Relaxed structures: SnSi3C2Ge2

One point defect at a time was put into SnSi3C2Ge2: Si vacancy (site 3 of 6); Si vacancy (site 5 of 6). The perfect cell has 32 atoms. Its lattice was held, and the atoms relaxed.

A neutral Si vacancy (site 3 of 6) in SnSi3C2Ge2 (Pm), 32-atom cell, relaxed in r2SCAN:
31
Lattice="0 -7.2075 0 -6.2785 -3.6038 -0.0241 2.0474 3.6038 -11.8254" pbc="T T T"
Sn -3.184 -5.401 -11.502
Sn -3.184 -1.806 -11.502
Sn 0.002 -3.604 -11.351
Sn -0.065 0 -11.228
Ge -3.241 -5.564 -8.813
Ge 0.032 -3.604 -8.752
Ge -3.241 -1.644 -8.813
Ge -0.651 0 -8.358
Si -2.14 -3.604 -8.113
Si 0.88 -1.729 -7.677
Si 0.88 1.729 -7.677
Ge -1.979 0 -6.001
Ge -2.086 -3.604 -5.782
C 0.951 -5.385 -5.742
C 0.951 -1.822 -5.742
Si -4.372 -7.208 -5.367
Si -4.418 -3.604 -5.28
Si -0.838 -5.415 -4.879
Si -0.838 -1.792 -4.879
Ge -4.106 -7.208 -3.032
Ge -4.151 -3.604 -2.985
C -0.958 -5.406 -2.908
C -0.958 -1.802 -2.908
Si -2.811 -5.397 -2.228
Si -0.135 -3.604 -2.231
Si -2.811 -1.81 -2.228
Si -0.124 0 -2.226
C -0.063 -3.604 -0.362
C -0.03 0 -0.383
C -3.056 -5.405 -0.34
C -3.056 -1.802 -0.34

A neutral Si vacancy (site 3 of 6) in SnSi3C2Ge2 (Pm), 32-atom cell, relaxed in PBEsol:
31
Lattice="0 -7.1649 0 -6.2592 -3.5824 -0.025 2.0393 3.5824 -11.8177" pbc="T T T"
Sn -3.152 -5.374 -11.493
Sn -3.152 -1.791 -11.493
Sn 0.021 -3.582 -11.343
Sn -0.037 0 -11.215
Ge -3.214 -5.611 -8.797
Ge -3.214 -1.554 -8.797
Ge 0.042 -3.582 -8.737
Ge -0.792 0 -8.37
Si -2.159 -3.582 -8.145
Si 0.863 -1.666 -7.661
Si 0.863 1.666 -7.661
Ge -2.019 0 -6.016
Ge -2.096 -3.582 -5.805
C 0.928 -5.367 -5.73
C 0.928 -1.798 -5.73
Si -4.406 -7.165 -5.378
Si -4.432 -3.582 -5.293
Si -0.837 -5.393 -4.855
Si -0.837 -1.772 -4.855
Ge -4.089 -7.165 -3.043
Ge -4.127 -3.582 -2.994
C -0.935 -5.37 -2.898
C -0.935 -1.795 -2.898
Si -2.772 -5.365 -2.22
Si -0.126 -3.582 -2.223
Si -2.772 -1.8 -2.22
Si -0.119 0 -2.229
C -0.035 -3.582 -0.357
C -0.013 0 -0.387
C -3.028 -5.373 -0.345
C -3.028 -1.792 -0.345

A neutral Si vacancy (site 5 of 6) in SnSi3C2Ge2 (Pm), 32-atom cell, relaxed in r2SCAN (doubtful: the result may have an error that comes from the set-up or the analysis):
31
Lattice="0 -7.2075 0 -6.2785 -3.6038 -0.0241 2.0474 3.6038 -11.8254" pbc="T T T"
Sn -3.217 -5.406 -11.559
Sn -3.215 -1.802 -11.526
Sn -0.042 -3.594 -11.375
Sn -0.042 -0.01 -11.375
Ge -3.348 -5.406 -8.906
Ge -3.114 -1.802 -8.903
Ge 0.01 -3.638 -8.778
Ge 0.01 0.034 -8.778
Si -2.132 -3.681 -7.972
Si -2.132 0.077 -7.972
Si 1.116 1.802 -7.761
Si 0.89 -1.802 -7.671
C -4.86 -1.802 -5.988
C 0.885 -1.802 -5.762
Ge -2.05 -6.851 -5.642
Ge -2.05 -3.961 -5.642
Si -4.429 -7.242 -5.322
Si -4.429 -3.569 -5.322
Si -0.891 -1.802 -4.855
Ge -4.258 -7.227 -3.005
Ge -4.258 -3.584 -3.005
C -1.03 -1.802 -2.905
C -1.091 -5.406 -2.557
Si -2.863 -1.802 -2.261
Si -2.904 -5.406 -2.187
Si -0.246 -3.7 -2.222
Si -0.246 0.096 -2.222
C -0.063 -3.589 -0.363
C -3.087 -1.802 -0.368
C -0.063 -0.015 -0.363
C -3.143 -5.406 -0.314

A neutral Si vacancy (site 5 of 6) in SnSi3C2Ge2 (Pm), 32-atom cell, relaxed in PBEsol (doubtful: the result may have an error that comes from the set-up or the analysis):
31
Lattice="0 -7.1649 0 -6.2592 -3.5824 -0.025 2.0393 3.5824 -11.8177" pbc="T T T"
Sn -3.206 -5.374 -11.573
Sn -3.203 -1.791 -11.525
Sn -0.044 -3.571 -11.377
Sn -0.044 -0.011 -11.377
Ge -3.37 -5.374 -8.916
Ge -3.09 -1.791 -8.902
Ge -0.016 -3.625 -8.781
Ge -0.016 0.043 -8.781
Si -2.147 -3.674 -7.918
Si -2.147 0.092 -7.918
Si 1.118 1.791 -7.756
Si 0.859 -1.791 -7.658
C -4.844 -1.791 -5.984
C 0.887 -1.791 -5.752
Ge -2.013 -6.769 -5.581
Ge -2.013 -3.978 -5.581
Si -4.416 -7.189 -5.337
Si -4.416 -3.558 -5.337
Si -0.881 -1.791 -4.847
Ge -4.245 -7.181 -3.015
Ge -4.245 -3.566 -3.015
C -1.008 -1.791 -2.899
C -1.078 -5.374 -2.579
Si -2.842 -1.791 -2.268
Si -2.886 -5.374 -2.195
Si -0.252 -3.668 -2.233
Si -0.252 0.086 -2.233
C -0.062 -3.565 -0.371
C -3.078 -1.791 -0.377
C -0.062 -0.017 -0.371
C -3.134 -5.374 -0.325
